Relaxed structures: CdZnS2

Films of CdZnS2 with (110) faces were cut to different thicknesses. Each has the bulk's composition, and bare surfaces. Indices refer to the conventional cell of the ordered crystal (Pmn21). The in-plane lattice was held at the bulk's, and all atoms relaxed.

The (110) surface of CdZnS2 (Pmn21), 3.4 Å film, relaxed in HSE06:
8
Lattice="6.4889 0 0 0 8.0453 0 0 0 14.2722" pbc="T T F"
S 2.42 1.356 6.282
S 2.204 5.565 6.445
Zn 3.374 7.449 6.935
Cd 3.419 3.496 7.008
Cd 0.175 1.405 7.264
Zn 0.13 5.498 7.337
S 5.449 7.382 7.827
S 5.664 3.545 7.99

The (110) surface of CdZnS2 (Pmn21), 3.4 Å film, relaxed in PBEsol:
8
Lattice="6.417 0 0 0 7.9527 0 0 0 14.2722" pbc="T T F"
S 2.395 1.336 6.256
S 2.173 5.503 6.427
Zn 3.337 7.362 6.935
Cd 3.386 3.454 7.011
Cd 0.177 1.391 7.262
Zn 0.129 5.435 7.337
S 5.381 7.295 7.846
S 5.604 3.508 8.016

The (110) surface of CdZnS2 (Pmn21), 3.4 Å film, relaxed in r2SCAN:
8
Lattice="6.4577 0 0 0 8.0252 0 0 0 14.2722" pbc="T T F"
S 2.422 1.347 6.269
S 2.185 5.558 6.449
Zn 3.353 7.428 6.933
Cd 3.403 3.49 7.021
Cd 0.174 1.399 7.251
Zn 0.124 5.486 7.34
S 5.414 7.356 7.823
S 5.651 3.542 8.003

The (110) surface of CdZnS2 (Pmn21), 6.8 Å film, relaxed in HSE06:
16
Lattice="6.4889 0 0 0 8.0453 0 0 0 17.6863" pbc="T T F"
S 2.557 1.286 6.293
S 2.314 5.578 6.426
Cd 0.254 1.343 7.049
Zn 0.225 5.493 7.184
Cd 3.136 3.441 7.42
Zn 3.124 7.452 7.517
S 5.692 3.513 7.707
S 5.532 7.352 7.856
S 2.287 7.555 9.83
S 2.448 3.348 9.979
Zn 6.368 7.455 10.17
Cd 6.381 3.42 10.267
Zn 3.469 1.368 10.502
Cd 3.499 5.519 10.637
S 5.559 1.283 11.26
S 5.802 5.576 11.393

The (110) surface of CdZnS2 (Pmn21), 6.8 Å film, relaxed in PBEsol:
16
Lattice="6.417 0 0 0 7.9527 0 0 0 17.6863" pbc="T T F"
S 2.546 1.262 6.302
S 2.295 5.521 6.44
Cd 0.273 1.326 7.106
Zn 0.236 5.432 7.225
Cd 3.078 3.397 7.455
Zn 3.079 7.368 7.553
S 5.616 3.479 7.712
S 5.458 7.262 7.872
S 2.249 7.473 9.814
S 2.408 3.304 9.974
Zn 6.288 7.368 10.133
Cd 6.287 3.385 10.231
Zn 3.445 1.35 10.461
Cd 3.482 5.456 10.581
S 5.503 1.262 11.247
S 5.754 5.521 11.384

The (110) surface of CdZnS2 (Pmn21), 6.8 Å film, relaxed in r2SCAN:
16
Lattice="6.4577 0 0 0 8.0252 0 0 0 17.6863" pbc="T T F"
S 2.562 1.273 6.295
S 2.3 5.574 6.442
Cd 0.264 1.33 7.077
Zn 0.229 5.482 7.209
Cd 3.106 3.43 7.437
Zn 3.105 7.435 7.532
S 5.665 3.511 7.697
S 5.493 7.32 7.866
S 2.265 7.549 9.82
S 2.436 3.333 9.99
Cd 6.335 3.415 10.249
Zn 6.334 7.434 10.154
Zn 3.457 1.362 10.477
Cd 3.493 5.515 10.61
S 5.529 1.27 11.244
S 5.791 5.572 11.391

The (110) surface of CdZnS2 (Pmn21), 10.2 Å film, relaxed in HSE06:
24
Lattice="6.4889 0 0 0 8.0453 0 0 0 21.1004" pbc="T T F"
S 2.623 1.253 6.277
S 2.361 5.58 6.46
Cd 0.304 1.316 6.949
Zn 0.259 5.492 7.162
Cd 3.154 3.413 7.429
S 5.723 3.486 7.599
Zn 3.143 7.454 7.588
S 5.565 7.361 7.826
S 2.468 3.295 9.938
S 2.306 7.555 9.872
Cd 6.413 3.358 10.087
Zn 6.421 7.461 10.068
Zn 3.177 1.361 11.032
Cd 3.168 5.464 11.013
S 5.55 1.267 11.228
S 5.713 5.528 11.163
S 2.321 1.461 13.274
Zn 6.387 1.369 13.512
S 2.478 5.336 13.501
Cd 6.399 5.409 13.671
Zn 3.503 3.33 13.938
Cd 3.549 7.506 14.151
S 5.606 3.242 14.64
S 5.868 7.569 14.823

The (110) surface of CdZnS2 (Pmn21), 10.2 Å film, relaxed in PBEsol:
24
Lattice="6.417 0 0 0 7.9527 0 0 0 21.1004" pbc="T T F"
S 2.613 1.229 6.306
S 2.339 5.527 6.494
Cd 0.326 1.303 7.034
Zn 0.269 5.434 7.234
Cd 3.103 3.374 7.468
S 5.648 3.453 7.628
Zn 3.104 7.371 7.638
S 5.49 7.276 7.867
S 2.439 3.249 9.944
S 2.276 7.474 9.878
Cd 6.333 3.319 10.087
Zn 6.351 7.378 10.067
Zn 3.142 1.343 11.033
Cd 3.125 5.401 11.013
S 5.484 1.246 11.222
S 5.647 5.471 11.156
S 2.281 1.445 13.233
Zn 6.312 1.35 13.462
S 2.439 5.267 13.472
Cd 6.311 5.346 13.632
Zn 3.477 3.286 13.866
Cd 3.534 7.417 14.067
S 5.547 3.193 14.606
S 5.822 7.491 14.795

The (110) surface of CdZnS2 (Pmn21), 10.2 Å film, relaxed in r2SCAN:
24
Lattice="6.4577 0 0 0 8.0252 0 0 0 21.1004" pbc="T T F"
S 2.631 1.242 6.284
S 2.345 5.581 6.486
Cd 0.317 1.309 6.983
Zn 0.261 5.485 7.205
Cd 3.13 3.407 7.442
S 5.697 3.487 7.601
Zn 3.127 7.442 7.609
S 5.528 7.338 7.846
S 2.461 3.277 9.946
S 2.287 7.55 9.872
Cd 6.372 3.343 10.091
Zn 6.389 7.445 10.066
Zn 3.16 1.355 11.034
Cd 3.143 5.457 11.01
S 5.516 1.25 11.229
S 5.689 5.523 11.154
S 2.299 1.462 13.254
Zn 6.356 1.358 13.491
S 2.469 5.313 13.499
Cd 6.359 5.393 13.658
Zn 3.49 3.315 13.896
Cd 3.546 7.491 14.118
S 5.574 3.219 14.615
S 5.859 7.558 14.816

The (110) surface of CdZnS2 (Pmn21), 13.7 Å film, relaxed in HSE06:
32
Lattice="6.4889 0 0 0 8.0453 0 0 0 24.5145" pbc="T T F"
S 2.649 1.239 6.257
S 2.385 5.579 6.467
Cd 0.325 1.303 6.904
Zn 0.275 5.494 7.144
Cd 3.167 3.399 7.415
S 5.74 3.477 7.537
Zn 3.158 7.456 7.598
S 5.586 7.364 7.813
S 2.491 3.266 9.918
S 2.331 7.56 9.884
Cd 6.443 3.332 10.009
Zn 6.455 7.468 10.048
Cd 3.176 5.44 10.999
Zn 3.181 1.364 11.089
S 5.722 5.501 11.077
S 5.562 1.278 11.205
S 2.317 1.459 13.309
Zn 6.425 1.373 13.425
S 2.477 5.282 13.438
Cd 6.421 5.342 13.516
Zn 3.21 3.314 14.466
Cd 3.199 7.451 14.505
S 5.575 3.223 14.631
S 5.736 7.516 14.596
S 2.341 3.419 16.702
Zn 6.402 3.326 16.916
S 2.495 7.306 16.978
Cd 6.412 7.384 17.099
Zn 3.52 5.289 17.37
Cd 3.57 1.434 17.61
S 5.629 5.204 18.047
S 5.894 1.499 18.258

The (110) surface of CdZnS2 (Pmn21), 13.7 Å film, relaxed in PBEsol:
32
Lattice="6.417 0 0 0 7.9527 0 0 0 24.5145" pbc="T T F"
S 2.64 1.215 6.307
S 2.363 5.528 6.528
Cd 0.348 1.291 7.013
Zn 0.284 5.437 7.241
Cd 3.117 3.358 7.477
S 5.664 3.445 7.583
Zn 3.12 7.377 7.672
S 5.51 7.28 7.879
S 2.463 3.22 9.949
S 2.301 7.483 9.912
Cd 6.365 3.294 10.029
Zn 6.383 7.387 10.074
Cd 3.138 5.382 11.008
Zn 3.149 1.345 11.112
S 5.658 5.444 11.092
S 5.495 1.261 11.221
S 2.286 1.445 13.294
Zn 6.357 1.36 13.402
S 2.449 5.214 13.423
Cd 6.347 5.277 13.507
Zn 3.174 3.272 14.441
Cd 3.156 7.364 14.486
S 5.509 3.175 14.602
S 5.672 7.438 14.565
S 2.302 3.378 16.635
Zn 6.328 3.282 16.843
S 2.456 7.213 16.932
Cd 6.325 7.3 17.038
Zn 3.493 5.221 17.274
Cd 3.556 1.415 17.501
S 5.571 5.131 17.987
S 5.849 1.491 18.208

The (110) surface of CdZnS2 (Pmn21), 13.7 Å film, relaxed in r2SCAN:
32
Lattice="6.4577 0 0 0 8.0252 0 0 0 24.5145" pbc="T T F"
S 2.657 1.229 6.271
S 2.369 5.584 6.505
Cd 0.338 1.298 6.947
Zn 0.277 5.491 7.197
Cd 3.144 3.393 7.435
S 5.714 3.482 7.542
Zn 3.143 7.449 7.63
S 5.548 7.345 7.847
S 2.485 3.249 9.935
S 2.312 7.559 9.894
Cd 6.404 3.32 10.016
Zn 6.422 7.454 10.061
Cd 3.157 5.435 10.994
Zn 3.165 1.361 11.101
S 5.701 5.496 11.08
S 5.527 1.267 11.214
S 2.298 1.463 13.3
Zn 6.394 1.37 13.413
S 2.473 5.26 13.435
Cd 6.386 5.32 13.521
Zn 3.193 3.301 14.453
Cd 3.175 7.435 14.499
S 5.541 3.197 14.621
S 5.713 7.507 14.58
S 2.32 3.41 16.668
Zn 6.372 3.307 16.884
S 2.485 7.274 16.973
Cd 6.373 7.363 17.08
Zn 3.506 5.264 17.318
Cd 3.567 1.432 17.568
S 5.598 5.171 18.009
S 5.886 1.502 18.243
